Relaxed structures: Ru4RhPt3

Films of Ru4RhPt3 with (110) faces were cut to different thicknesses. Each has the bulk's composition, and bare surfaces. The in-plane lattice was held at the bulk's, and all atoms relaxed.

Ru4RhPt3 (P4mm), relaxed in PBEsol:
{"group": "P4mm", "cell": {"a": 2.69, "c": 15.465}, "sites": [["Pt", "1a", 0, 0, 0.2571], ["Pt", "1b", 0.5, 0.5, 0.1207], ["Pt", "1b", 0.5, 0.5, 0.8717], ["Rh", "1b", 0.5, 0.5, 0.626], ["Ru", "1a", 0, 0, 0.4982], ["Ru", "1a", 0, 0, 0.7433], ["Ru", "1a", 0, 0, 0.9982], ["Ru", "1b", 0.5, 0.5, 0.3847]]}

The (110) surface of Ru4RhPt3 (P4mm), 3.8 Å film, relaxed in r2SCAN:
16
Lattice="15.5624 0 0 0 3.8211 0 0 0 14.9026" pbc="T T F"
Pt 1.919 0 6.498
Pt 13.573 0 6.453
Pt 11.635 1.911 6.452
Rh 5.907 0 6.577
Ru 9.736 0 6.67
Ru 3.936 1.911 6.732
Ru 7.83 1.911 6.65
Ru 15.494 1.911 6.72
Ru 3.936 0 8.17
Ru 15.494 0 8.182
Ru 9.736 1.911 8.232
Ru 7.83 0 8.253
Rh 5.907 1.911 8.326
Pt 1.919 1.911 8.405
Pt 13.573 1.911 8.45
Pt 11.635 0 8.451

The (110) surface of Ru4RhPt3 (P4mm), 3.8 Å film, relaxed in PBEsol:
16
Lattice="15.4645 0 0 0 3.8036 0 0 0 14.9026" pbc="T T F"
Pt 1.92 0 6.508
Pt 13.494 0 6.469
Pt 11.561 1.902 6.469
Rh 5.859 0 6.585
Ru 7.773 1.902 6.644
Ru 9.662 0 6.665
Ru 3.912 1.902 6.709
Ru 15.41 1.902 6.706
Ru 3.912 0 8.194
Ru 15.41 0 8.197
Ru 9.662 1.902 8.238
Ru 7.773 0 8.259
Rh 5.859 1.902 8.317
Pt 11.561 0 8.434
Pt 1.92 1.902 8.395
Pt 13.494 1.902 8.433

The (110) surface of Ru4RhPt3 (P4mm), 5.7 Å film, relaxed in r2SCAN:
24
Lattice="15.5624 0 0 0 3.8211 0 0 0 16.8052" pbc="T T F"
Pt 13.657 0 6.504
Pt 11.601 1.911 6.497
Pt 1.958 0 6.561
Rh 5.859 0 6.593
Ru 9.611 0 6.59
Ru 0.022 1.911 6.605
Ru 3.964 1.911 6.598
Ru 7.801 1.911 6.604
Ru 4.008 0 8.403
Ru 7.849 0 8.403
Pt 11.564 0 8.403
Ru 15.548 0 8.403
Pt 2.01 1.911 8.403
Rh 5.83 1.911 8.403
Ru 9.566 1.911 8.403
Pt 13.647 1.911 8.403
Pt 1.958 0 10.244
Rh 5.859 0 10.212
Ru 9.611 0 10.215
Ru 0.022 1.911 10.2
Ru 3.964 1.911 10.208
Ru 7.801 1.911 10.201
Pt 13.657 0 10.301
Pt 11.601 1.911 10.308

The (110) surface of Ru4RhPt3 (P4mm), 5.7 Å film, relaxed in PBEsol:
24
Lattice="15.4645 0 0 0 3.8036 0 0 0 16.8052" pbc="T T F"
Pt 13.566 0 6.514
Pt 11.533 1.902 6.507
Pt 1.948 0 6.567
Rh 5.822 0 6.599
Ru 9.561 0 6.597
Ru 0.02 1.902 6.605
Ru 3.935 1.902 6.601
Ru 7.745 1.902 6.613
Ru 3.972 0 8.403
Ru 7.792 0 8.403
Pt 11.499 0 8.403
Ru 15.454 0 8.403
Pt 1.991 1.902 8.403
Rh 5.793 1.902 8.403
Ru 9.52 1.902 8.403
Pt 13.563 1.902 8.403
Pt 1.948 0 10.239
Rh 5.822 0 10.206
Ru 9.561 0 10.208
Ru 0.02 1.902 10.2
Ru 3.935 1.902 10.204
Ru 7.745 1.902 10.192
Pt 13.566 0 10.291
Pt 11.533 1.902 10.298

The (110) surface of Ru4RhPt3 (P4mm), 7.6 Å film, relaxed in r2SCAN:
32
Lattice="15.5624 0 0 0 3.8211 0 0 0 18.7077" pbc="T T F"
Pt 2.002 0 6.522
Pt 13.639 0 6.465
Pt 11.597 1.911 6.497
Rh 5.867 0 6.596
Ru 9.608 0 6.599
Ru 0.031 1.911 6.566
Ru 3.953 1.911 6.609
Ru 7.781 1.911 6.622
Ru 0.003 0 8.227
Ru 3.983 0 8.308
Ru 9.595 1.911 8.333
Ru 7.823 0 8.361
Pt 11.567 0 8.396
Pt 1.972 1.911 8.42
Rh 5.822 1.911 8.397
Pt 13.694 1.911 8.4
Pt 1.972 0 10.288
Rh 5.822 0 10.31
Pt 13.694 0 10.308
Ru 7.823 1.911 10.347
Pt 11.567 1.911 10.312
Ru 9.595 0 10.374
Ru 3.983 1.911 10.399
Ru 0.003 1.911 10.481
Ru 0.031 0 12.142
Ru 3.953 0 12.099
Ru 7.781 0 12.085
Rh 5.867 1.911 12.112
Ru 9.608 1.911 12.109
Pt 11.597 0 12.211
Pt 2.002 1.911 12.186
Pt 13.639 1.911 12.243

The (110) surface of Ru4RhPt3 (P4mm), 7.6 Å film, relaxed in PBEsol:
32
Lattice="15.4645 0 0 0 3.8036 0 0 0 18.7077" pbc="T T F"
Pt 1.982 0 6.537
Pt 13.556 0 6.482
Pt 11.529 1.902 6.506
Rh 5.828 0 6.607
Ru 9.553 0 6.608
Ru 0.029 1.902 6.575
Ru 3.925 1.902 6.614
Ru 7.731 1.902 6.634
Ru 0.004 0 8.266
Ru 3.95 0 8.322
Ru 9.549 1.902 8.345
Ru 7.767 0 8.367
Pt 11.502 0 8.397
Pt 1.959 1.902 8.42
Rh 5.787 1.902 8.399
Pt 13.602 1.902 8.401
Pt 1.959 0 10.288
Rh 5.787 0 10.309
Pt 13.602 0 10.307
Ru 7.767 1.902 10.34
Pt 11.502 1.902 10.311
Ru 9.549 0 10.363
Ru 0.004 1.902 10.442
Ru 3.95 1.902 10.385
Ru 0.029 0 12.132
Ru 3.925 0 12.093
Ru 7.731 0 12.074
Rh 5.828 1.902 12.101
Ru 9.553 1.902 12.099
Pt 11.529 0 12.201
Pt 1.982 1.902 12.17
Pt 13.556 1.902 12.226

The (110) surface of Ru4RhPt3 (P4mm), 9.5 Å film, relaxed in r2SCAN:
40
Lattice="15.5624 0 0 0 3.8211 0 0 0 20.6103" pbc="T T F"
Pt 13.652 0 6.445
Pt 1.993 0 6.541
Pt 11.589 1.911 6.482
Rh 5.87 0 6.59
Ru 9.61 0 6.602
Ru 0.041 1.911 6.574
Ru 3.951 1.911 6.608
Ru 7.778 1.911 6.615
Ru 4.008 0 8.32
Ru 15.558 0 8.268
Ru 7.833 0 8.396
Pt 11.578 0 8.39
Pt 1.986 1.911 8.436
Rh 5.828 1.911 8.414
Ru 9.568 1.911 8.353
Pt 13.668 1.911 8.37
Pt 1.956 0 10.305
Rh 5.801 0 10.305
Ru 9.599 0 10.305
Pt 13.709 0 10.305
Ru 0.003 1.911 10.305
Ru 3.983 1.911 10.305
Ru 7.829 1.911 10.305
Pt 11.562 1.911 10.305
Ru 7.833 0 12.215
Pt 11.578 0 12.221
Pt 1.986 1.911 12.174
Rh 5.828 1.911 12.197
Pt 13.668 1.911 12.24
Ru 4.008 0 12.29
Ru 15.558 0 12.342
Ru 9.568 1.911 12.257
Rh 5.87 0 14.02
Ru 9.61 0 14.008
Ru 0.041 1.911 14.036
Ru 3.951 1.911 14.003
Ru 7.778 1.911 13.995
Pt 1.993 0 14.069
Pt 11.589 1.911 14.128
Pt 13.652 0 14.165

The (110) surface of Ru4RhPt3 (P4mm), 9.5 Å film, relaxed in PBEsol:
40
Lattice="15.4645 0 0 0 3.8036 0 0 0 20.6103" pbc="T T F"
Pt 13.565 0 6.468
Pt 11.521 1.902 6.501
Pt 1.979 0 6.554
Rh 5.829 0 6.61
Ru 9.554 0 6.614
Ru 0.036 1.902 6.583
Ru 3.927 1.902 6.618
Ru 7.727 1.902 6.63
Ru 0.002 0 8.294
Ru 3.97 0 8.342
Ru 7.775 0 8.403
Pt 11.509 0 8.394
Pt 1.972 1.902 8.433
Rh 5.794 1.902 8.42
Ru 9.523 1.902 8.365
Pt 13.581 1.902 8.379
Pt 1.945 0 10.305
Rh 5.771 0 10.305
Ru 9.55 0 10.305
Pt 13.614 0 10.305
Ru 0.004 1.902 10.305
Ru 3.951 1.902 10.305
Ru 7.771 1.902 10.305
Pt 11.495 1.902 10.305
Ru 7.775 0 12.207
Pt 11.509 0 12.216
Pt 1.972 1.902 12.177
Rh 5.794 1.902 12.19
Ru 9.523 1.902 12.245
Pt 13.581 1.902 12.232
Ru 0.002 0 12.317
Ru 3.97 0 12.268
Rh 5.829 0 14
Ru 9.554 0 13.997
Ru 0.036 1.902 14.027
Ru 3.927 1.902 13.992
Ru 7.727 1.902 13.98
Pt 1.979 0 14.057
Pt 13.565 0 14.142
Pt 11.521 1.902 14.109
